Relaxed structures: Pb6SnSe4Te3

One point defect at a time was put into Pb6SnSe4Te3: Se vacancy (site 2 of 4); Pb vacancy (site 1 of 6); Se-on-Pb antisite (site 4 of 6). The perfect cell has 42 atoms. Its lattice was held, and the atoms relaxed.

Pb6SnSe4Te3 (Cm), relaxed in r2SCAN (our DFT code):
{"group": "Cm", "cell": {"a": 7.726, "b": 4.461, "c": 25.612, "beta": 95.78}, "sites": [["Pb", "2a", 0.0049, 0, 0.0139], ["Pb", "2a", 0.0685, 0.5, 0.7059], ["Pb", "2a", 0.1386, 0, 0.4157], ["Pb", "2a", 0.2171, 0.5, 0.15], ["Pb", "2a", 0.2867, 0, 0.8599], ["Pb", "2a", 0.3567, 0.5, 0.5702], ["Se", "2a", 0.0729, 0, 0.219], ["Se", "2a", 0.2126, 0, 0.6385], ["Se", "2a", 0.2823, 0.5, 0.3481], ["Se", "2a", 0.3607, 0, 0.0821], ["Sn", "2a", 0.4283, 0, 0.283], ["Te", "2a", 0.1457, 0.5, 0.9371], ["Te", "2a", 0.4275, 0.5, 0.7833], ["Te", "2a", 0.4975, 0, 0.4934]]}

A neutral Se vacancy (site 2 of 4) in Pb6SnSe4Te3 (Cm), 42-atom cell, relaxed in r2SCAN (our DFT code):
41
Lattice="6.691 -3.8631 -0.0003 0 7.7261 0.0001 -2.2311 1.2881 25.4818" pbc="T T T"
Pb -0.014 0.008 0.365
Pb 4.461 -0.008 0.364
Pb 2.237 3.867 0.364
Se 2.321 -1.34 2.079
Se -0.071 2.527 2.085
Se 4.467 2.661 2.085
Pb 4.454 -2.572 3.788
Pb 2.222 1.285 3.876
Pb -0.002 5.159 3.876
Se 0.141 -0.081 5.594
Se 4.479 0.166 5.593
Se 2.095 3.764 5.593
Sn 2.024 -1.168 7.327
Sn 4.44 2.348 7.323
Sn 0.187 2.707 7.323
Se 2.231 1.278 8.835
Se 0.009 5.155 8.836
Pb 4.455 -0.361 10.605
Pb -0.326 0.188 10.602
Pb 2.54 4.048 10.605
Te 2.209 -1.275 12.52
Te 4.461 2.55 12.521
Te 0.022 2.588 12.521
Pb 4.461 -2.575 14.389
Pb 2.226 1.292 14.59
Pb -0.006 5.152 14.59
Se 0.035 -0.02 16.229
Se 4.461 0.032 16.233
Se 2.203 3.847 16.233
Pb 2.227 -1.286 17.981
Pb 0 2.58 17.989
Pb 4.457 2.573 17.989
Te 4.465 -2.578 19.949
Te 2.234 1.286 19.926
Te 0.003 5.148 19.926
Pb -0.017 0.01 21.914
Pb 4.47 0.001 21.914
Pb 2.234 3.854 21.915
Te 0.004 2.57 23.847
Te 4.467 2.574 23.847
Te 2.237 -1.292 23.888

A neutral Se vacancy (site 2 of 4) in Pb6SnSe4Te3 (Cm), 42-atom cell, relaxed in PBEsol (our DFT code):
41
Lattice="6.5997 -3.8104 -0.0013 0.0018 7.6238 0.0007 -2.2038 1.2723 25.1477" pbc="T T T"
Pb 0.002 -0.001 0.392
Pb 4.401 0.01 0.39
Pb 2.194 3.807 0.39
Se 2.221 -1.282 2.11
Se -0.014 2.531 2.116
Se 4.403 2.561 2.115
Pb 2.197 1.272 3.828
Pb -0.001 5.085 3.828
Pb 4.388 -2.533 3.85
Se 0.031 -0.018 5.602
Se 4.412 0.052 5.594
Se 2.163 3.777 5.595
Sn 2.139 -1.235 7.22
Sn 4.391 2.495 7.216
Sn 0.037 2.573 7.216
Se 2.198 1.264 8.755
Se 0.006 5.089 8.756
Pb 4.4 -0.138 10.375
Pb -0.109 0.063 10.383
Pb 2.321 3.883 10.375
Te 2.161 -1.248 12.293
Te 4.398 2.494 12.301
Te 0.041 2.568 12.302
Pb 4.406 -2.544 14.207
Pb 2.198 1.277 14.326
Pb -0.005 5.081 14.327
Se -0.005 0.003 15.987
Se 4.399 -0.001 15.99
Se 2.202 3.815 15.99
Pb 2.193 -1.266 17.72
Pb 0.002 2.547 17.722
Pb 4.397 2.538 17.721
Te 4.399 -2.54 19.669
Te 2.198 1.272 19.671
Te -0.001 5.084 19.672
Pb -0.003 0.002 21.629
Pb 4.393 -0.004 21.628
Pb 2.201 3.821 21.629
Te 2.197 -1.269 23.583
Te -0.001 2.541 23.575
Te 4.4 2.544 23.574

A neutral Se vacancy (site 2 of 4) in Pb6SnSe4Te3 (Cm), 42-atom cell, relaxed in LDA (CP2K):
41
Lattice="6.5051 -3.7557 0.0004 0.005 7.5202 -0.0002 -2.1673 1.2513 24.7956" pbc="T T T"
Pb 0.001 0 0.389
Pb 4.336 0.014 0.387
Pb 2.161 3.757 0.387
Se 2.188 -1.263 2.059
Se -0.005 2.498 2.066
Se 4.344 2.52 2.066
Pb 4.318 -2.493 3.784
Pb 2.162 1.26 3.761
Pb -0.005 5.018 3.761
Se 0.027 -0.016 5.494
Se 4.357 0.049 5.485
Se 2.141 3.723 5.484
Sn 2.144 -1.238 7.123
Sn -0.011 2.516 7.122
Sn 4.326 2.516 7.122
Se 2.17 1.241 8.633
Se 0.015 5.021 8.633
Pb 4.338 -0.099 10.249
Pb 2.26 3.813 10.249
Pb -0.071 0.041 10.263
Te 2.144 -1.238 12.126
Te 0.038 2.526 12.139
Te 4.342 2.468 12.139
Pb 4.349 -2.511 14.045
Pb 2.17 1.261 14.147
Pb -0.002 5.011 14.147
Se 0.001 -0.001 15.762
Se 4.344 -0.001 15.765
Se 2.178 3.759 15.765
Pb 2.165 -1.25 17.487
Pb 0.008 2.513 17.487
Pb 4.338 2.501 17.488
Te 4.342 -2.507 19.387
Te 2.173 1.252 19.387
Te 0.008 5.012 19.387
Pb 0 0 21.335
Pb 4.333 -0.007 21.335
Pb 2.177 3.771 21.335
Te 2.173 -1.254 23.243
Te 0.007 2.503 23.236
Te 4.346 2.507 23.236

A neutral Pb vacancy (site 1 of 6) in Pb6SnSe4Te3 (Cm), 42-atom cell, relaxed in r2SCAN (our DFT code):
41
Lattice="6.691 -3.8631 -0.0003 0 7.7261 0.0001 -2.2311 1.2881 25.4818" pbc="T T T"
Pb 4.381 0.015 0.363
Pb 2.178 3.925 0.363
Se 2.295 -1.325 2.083
Se 4.324 2.503 2.165
Se -0.006 2.731 2.165
Pb 4.355 -2.514 3.715
Pb 2.126 1.369 3.709
Pb -0.122 5.2 3.709
Se 4.58 -0.003 5.588
Se 2.293 3.761 5.588
Se -0.126 0.073 5.748
Sn 2.047 -1.182 7.211
Sn -0.111 2.617 7.158
Sn 4.37 2.65 7.158
Se 4.606 -2.659 8.722
Se 2.278 1.26 8.785
Se 0.048 5.124 8.785
Pb 0.024 -0.014 10.608
Pb 4.447 -0.01 10.612
Pb 2.232 3.88 10.612
Te 4.517 2.522 12.447
Te 0.075 2.553 12.447
Te 2.306 -1.331 12.488
Pb 4.484 -2.589 14.599
Pb 2.252 1.277 14.587
Pb 0.02 5.138 14.587
Se 0.056 -0.032 16.164
Se 4.518 -0.038 16.162
Se 2.292 3.832 16.162
Pb 2.265 -1.308 18.109
Pb -0.007 2.55 18.106
Pb 4.479 2.594 18.106
Te 4.495 -2.595 19.906
Te 2.265 1.272 19.929
Te 0.031 5.129 19.929
Pb 0.053 -0.031 22.103
Pb 4.444 0.056 22.084
Pb 2.173 3.85 22.084
Te 2.261 -1.306 23.906
Te -0.008 2.566 23.887
Te 4.464 2.587 23.887

A neutral Pb vacancy (site 1 of 6) in Pb6SnSe4Te3 (Cm), 42-atom cell, relaxed in PBEsol (our DFT code):
41
Lattice="6.5997 -3.8104 -0.0013 0.0018 7.6238 0.0007 -2.2038 1.2723 25.1477" pbc="T T T"
Pb 4.382 0.013 0.358
Pb 2.181 3.823 0.358
Se 2.276 -1.314 2.094
Se 4.291 2.514 2.117
Se -0.031 2.651 2.118
Pb 4.381 -2.529 3.677
Pb 2.165 1.281 3.676
Pb -0.025 5.108 3.676
Se 4.401 0.023 5.517
Se 2.182 3.801 5.518
Se -0.024 0.014 5.588
Sn 2.179 -1.258 7.062
Sn -0.004 2.533 7.064
Sn 4.406 2.551 7.064
Se 4.441 -2.564 8.677
Se 2.192 1.28 8.682
Se -0.011 5.085 8.682
Pb 0.018 -0.011 10.446
Pb 4.41 -0.016 10.427
Pb 2.221 3.812 10.427
Te 2.22 -1.282 12.338
Te 0.019 2.548 12.323
Te 4.404 2.522 12.323
Pb 4.415 -2.549 14.368
Pb 2.216 1.258 14.375
Pb 0.02 5.076 14.375
Se 0.009 -0.005 15.995
Se 4.415 -0.01 15.988
Se 2.218 3.805 15.989
Pb 2.226 -1.285 17.833
Pb -0.023 2.523 17.837
Pb 4.405 2.572 17.836
Te 4.411 -2.547 19.688
Te 2.202 1.272 19.693
Te 0.001 5.081 19.694
Pb 0.043 -0.025 21.776
Pb 4.39 0.064 21.771
Pb 2.141 3.79 21.771
Te 2.217 -1.28 23.616
Te -0.034 2.529 23.591
Te 4.394 2.578 23.591

A neutral Pb vacancy (site 1 of 6) in Pb6SnSe4Te3 (Cm), 42-atom cell, relaxed in LDA (CP2K):
41
Lattice="6.5051 -3.7557 0.0004 0.005 7.5202 -0.0002 -2.1673 1.2513 24.7956" pbc="T T T"
Pb 4.315 0.008 0.364
Pb 2.156 3.779 0.364
Se 2.247 -1.297 2.03
Se 4.241 2.48 2.053
Se -0.022 2.607 2.053
Pb 4.301 -2.483 3.617
Pb 2.16 1.279 3.615
Pb -0.023 5.01 3.615
Se 4.348 0.021 5.397
Se 2.16 3.744 5.397
Se -0.022 0.013 5.463
Sn 2.136 -1.233 6.97
Sn -0.003 2.482 6.967
Sn 4.36 2.526 6.968
Se 4.382 -2.53 8.565
Se 2.159 1.273 8.571
Se -0.018 5.014 8.571
Pb 0.017 -0.01 10.32
Pb 4.344 -0.011 10.311
Pb 2.187 3.764 10.311
Te 2.184 -1.261 12.178
Te 0.018 2.515 12.156
Te 4.342 2.491 12.156
Pb 4.349 -2.511 14.192
Pb 2.186 1.24 14.196
Pb 0.025 5.007 14.196
Se 0.009 -0.005 15.77
Se 4.355 -0.009 15.764
Se 2.191 3.753 15.764
Pb 2.205 -1.273 17.604
Pb -0.026 2.48 17.603
Pb 4.349 2.547 17.603
Te 4.35 -2.512 19.411
Te 2.177 1.253 19.401
Te 0.008 5.008 19.401
Pb 0.069 -0.04 21.488
Pb 4.336 0.089 21.48
Pb 2.096 3.721 21.48
Te 2.208 -1.275 23.282
Te -0.038 2.484 23.258
Te 4.34 2.555 23.259

A neutral Se-on-Pb antisite (site 4 of 6) in Pb6SnSe4Te3 (Cm), 42-atom cell, spin-polarized, relaxed in r2SCAN (our DFT code):
42
Lattice="6.691 -3.8631 -0.0003 0 7.7261 0.0001 -2.2311 1.2881 25.4818" pbc="T T T"
Pb -0.027 0.016 0.305
Pb 4.439 0.017 0.302
Pb 2.205 3.874 0.302
Se 4.499 2.547 2.141
Se 0.043 2.556 2.141
Se 2.263 -1.307 2.153
Pb 4.397 -2.538 3.769
Pb 2.173 1.325 3.768
Pb -0.061 5.182 3.768
Se 0.1 -0.058 5.619
Se 4.499 -0.07 5.639
Se 2.31 3.865 5.639
Sn 2.119 -1.223 7.144
Sn -0.115 2.641 7.19
Sn 4.346 2.642 7.19
Se 4.608 -2.661 8.919
Se 2.346 1.266 8.917
Se 0.077 5.062 8.917
Pb -0.065 0.038 10.53
Pb 4.521 0.082 10.579
Pb 2.19 3.77 10.579
Te 0.103 2.527 12.555
Te 4.554 2.511 12.555
Te 2.388 -1.379 12.698
Se 4.232 -2.444 14.031
Pb 2.219 1.356 14.646
Pb -0.065 5.126 14.646
Se 0.068 -0.039 16.274
Se 4.481 0.123 16.377
Se 2.134 3.784 16.377
Pb 2.192 -1.266 17.925
Pb -0.042 2.576 17.949
Pb 4.439 2.612 17.949
Te 2.242 1.276 19.979
Te 0.016 5.146 19.979
Te 4.454 -2.571 20.073
Pb -0.022 0.013 21.864
Pb 4.443 0.007 21.865
Pb 2.215 3.875 21.865
Te 2.251 -1.299 23.919
Te 0.013 2.563 23.926
Te 4.478 2.571 23.926

A neutral Se-on-Pb antisite (site 4 of 6) in Pb6SnSe4Te3 (Cm), 42-atom cell, spin-polarized, relaxed in PBEsol (our DFT code) (doubtful):
42
Lattice="6.5997 -3.8104 -0.0013 0.0018 7.6238 0.0007 -2.2038 1.2723 25.1477" pbc="T T T"
Pb -0.012 0.007 0.319
Pb 4.395 0.007 0.322
Pb 2.194 3.814 0.323
Se 2.22 -1.282 2.102
Se 0.035 2.53 2.094
Se 4.428 2.518 2.093
Pb 4.38 -2.529 3.758
Pb 2.204 1.284 3.756
Pb -0.008 5.073 3.757
Se 4.42 -0.059 5.554
Se 0.068 -0.039 5.554
Se 2.263 3.826 5.555
Sn 2.156 -1.245 7.097
Sn -0.025 2.542 7.135
Sn 4.387 2.564 7.134
Se 4.531 -2.616 8.786
Se 2.251 1.272 8.792
Se 0.026 5.039 8.793
Pb -0.033 0.019 10.422
Pb 4.435 0.064 10.5
Pb 2.164 3.751 10.5
Te 0.043 2.518 12.405
Te 4.443 2.517 12.404
Te 2.417 -1.396 12.611
Se 4.24 -2.448 14.063
Pb 2.194 1.334 14.41
Pb -0.056 5.057 14.41
Se -0.049 0.028 15.97
Se 4.386 0.088 16.103
Se 2.118 3.781 16.104
Pb 2.131 -1.23 17.658
Pb -0.041 2.541 17.684
Pb 4.38 2.578 17.683
Te 4.352 -2.512 19.729
Te 2.192 1.276 19.67
Te -0.007 5.088 19.671
Pb -0.033 0.019 21.563
Pb 4.376 0.012 21.577
Pb 2.179 3.828 21.577
Te 2.2 -1.27 23.564
Te -0.002 2.536 23.58
Te 4.404 2.547 23.579

A neutral Se-on-Pb antisite (site 4 of 6) in Pb6SnSe4Te3 (Cm), 42-atom cell, spin-polarized, relaxed in LDA (CP2K) (doubtful):
42
Lattice="6.5051 -3.7557 0.0004 0.005 7.5202 -0.0002 -2.1673 1.2513 24.7956" pbc="T T T"
Pb -0.021 0.012 0.296
Pb 4.322 0.017 0.306
Pb 2.152 3.769 0.306
Se 2.192 -1.266 2.068
Se 0.041 2.493 2.061
Se 4.372 2.482 2.061
Pb 4.304 -2.485 3.685
Pb 2.16 1.274 3.678
Pb -0.019 5.012 3.677
Se 4.371 -0.062 5.462
Se 0.075 -0.043 5.46
Se 2.244 3.765 5.462
Sn 2.128 -1.228 6.994
Sn -0.033 2.506 7.031
Sn 4.323 2.541 7.031
Se 4.478 -2.585 8.689
Se 2.235 1.249 8.696
Se 0.041 4.96 8.696
Pb -0.019 0.011 10.289
Pb 4.363 0.071 10.369
Pb 2.125 3.706 10.369
Te 0.057 2.476 12.249
Te 4.394 2.477 12.249
Te 2.382 -1.375 12.451
Se 4.21 -2.431 13.953
Pb 2.164 1.31 14.188
Pb -0.047 4.991 14.188
Se -0.061 0.035 15.749
Se 4.336 0.08 15.887
Se 2.103 3.725 15.887
Pb 2.092 -1.208 17.403
Pb -0.026 2.52 17.427
Pb 4.315 2.527 17.427
Te 2.165 1.255 19.401
Te 0 5.017 19.401
Te 4.293 -2.479 19.451
Pb -0.04 0.023 21.251
Pb 4.309 0.008 21.262
Pb 2.153 3.785 21.262
Te 2.174 -1.255 23.239
Te 0.006 2.499 23.254
Te 4.349 2.51 23.254
